Relaxed structures: TiSSe

In TiSSe, one Se atom in 9 was replaced by Cl or Te. All runs used one cell of 27 atoms, in which the atoms and the lattice relaxed.

Cl substituting for Se in TiSSe (P3m1), 1 in 9, relaxed in PBE+D3(BJ) (VASP):
{"group": "R3m", "cell": {"a": 10.241, "c": 17.249}, "sites": [["Cl", "3a", 0, 0, 0.0306], ["S", "9b", 0.1104, 0.2208, 0.1945], ["S", "9b", 0.1107, 0.5554, 0.195], ["S", "9b", 0.1108, 0.2215, 0.8623], ["Se", "3a", 0, 0, 0.3551], ["Se", "3a", 0, 0, 0.6874], ["Se", "18c", 0.0013, 0.3339, 0.6882], ["Ti", "9b", 0.2181, 0.4362, 0.784], ["Ti", "9b", 0.2218, 0.4436, 0.4474], ["Ti", "9b", 0.2222, 0.4443, 0.1161]]}

Te substituting for Se in TiSSe (P3m1), 1 in 9, relaxed in PBE+D3(BJ) (VASP):
{"group": "R3m", "cell": {"a": 10.269, "c": 17.407}, "sites": [["S", "9b", 0.11, 0.2199, 0.8612], ["S", "9b", 0.1104, 0.5552, 0.1952], ["S", "9b", 0.1107, 0.2213, 0.1943], ["Se", "3a", 0, 0, 0.3569], ["Se", "3a", 0, 0, 0.6892], ["Se", "18c", 0.0014, 0.3345, 0.0231], ["Te", "3a", 0, 0, 0.0107], ["Ti", "9b", 0.2196, 0.4392, 0.7851], ["Ti", "9b", 0.2209, 0.1104, 0.4507], ["Ti", "9b", 0.222, 0.444, 0.4484]]}
